Ni3Zn3CrO8 (C2/m)

The starting structure is that of Mg3Ni3MnO8 (R-3m), with Mn replaced by Cr, and Mg replaced by Zn.

VASP relaxed the atoms and the lattice in PBE+U, with PBE PAW potentials (O, Cr_pv, Ni_pv, Zn), a 520 eV cutoff, Gaussian smearing of 0.05 eV, U = 3.7 eV on Cr d, U = 6.2 eV on Ni d and 5×5×5 k-points along the computed cell's own vectors. r2SCAN was run once at that geometry, with no U, from the same starting spins. Its potential for Cr has the 3p shell in the core. The spins are collinear and spin–orbit coupling is left out, so no moment has an orbital part. An atom's moment is the part within a sphere round it, so the atoms' moments needn't add up to the cell's. In a test, such moments on V to Ni lay typically 0.2 to 0.4 μB from measured ordered moments. In a test, a search of spin orders like the one below ended with antiparallel spins for three in four known antiferromagnets, and with parallel ones for seven in eight ferromagnets.

Computing times, on virtual CPUs of a shared server
Method | k-points | Work | Runs | Total CPU time
PBE+U (VASP) | 5×5×5 | 1 cell of 15 atoms, relaxed | 29 | 30 h
r2SCAN (VASP) | 5×5×5 | 1 cell of 15 atoms, fixed geometry | 1 | 48 min
A total includes any relaxation, mostly from another method's geometry, and further runs for band edges, spin states, other properties or references, whose cells and meshes can differ.

The relaxed crystal lies within 0.1 Å of the higher symmetry R-3m. In a test of crystals so near a higher symmetry, about one in twenty had stopped over 1 meV per atom short of its minimum. The PBE+U formation energy is against the pure elements, each relaxed by the same method but with no U on Cr or Ni. It includes the fitted corrections of Wang et al. (2021) that the Materials Project uses: −0.687 eV for each O, −1.999 eV for each Cr and −2.541 eV for each Ni. In a test on known compounds, such values lay typically 0.05 eV per atom from measured enthalpies, and over 0.18 in one case of ten. It doesn't show whether the crystal is stable against other compounds.

The crystal is monoclinic, C2/m (No. 12), with a = 10.399 Å, b = 6.046 Å, c = 5.998 Å, β = 124.7°. These and the sites are of the conventional cell, and the computed one has 15 atoms.

Element | Site | Position | Spin moment in PBE+U (μB) | Spin moment in r2SCAN (μB)
O | 4i | 0.7507, 0, 0.2470 | −0.04 | −0.07
O | 4i | 0.2312, 0, 0.2290 | −0.07 | −0.07
O | 8j | 0.4969, 0.2757, 0.2260 | −0.03 | −0.03
Cr | 2a | 0, 0, 0 | 2.12 | 2.30
Ni | 2c | 0, 0, 1/2 | 1.77 | 1.63
Ni | 4e | 1/4, 1/4, 0 | −1.77 | −1.63
Zn | 2b | 0, 1/2, 0 | 0.02 | 0.03
Zn | 4f | 1/4, 1/4, 1/2 | −0.02 | −0.02

Net spin moment of the 15-atom cell: PBE+U gives 0.00 μB, r2SCAN gives 0.30 μB
Formation energy: PBE+U gives −1.532 eV/atom
Volume: PBE+U gives 10.33 Å³ per atom

In PBE+U the state given has antiparallel spins that cancel, and a gap at the computed k-points. Its spins started with sizes of 4 μB on Cr and 1 μB on Ni. The crystal was first relaxed from a start with parallel spins, and two other patterns of signs were then tried at that geometry. The lower lay 14 meV per atom of Cr or Ni below the first state, so it was relaxed in its turn and is the one given. The first had parallel spins, with a net moment of 8.00 μB for this cell. An order that wasn't tried may lie lower. The relaxation kept the symmetry of the atoms and their starting spins. Any distortions of under 0.02 Å were then averaged out. The crystal started in the space group R-3m and ended in C2/m. That change may belong to this one state at 0 K, and need not be seen in a sample.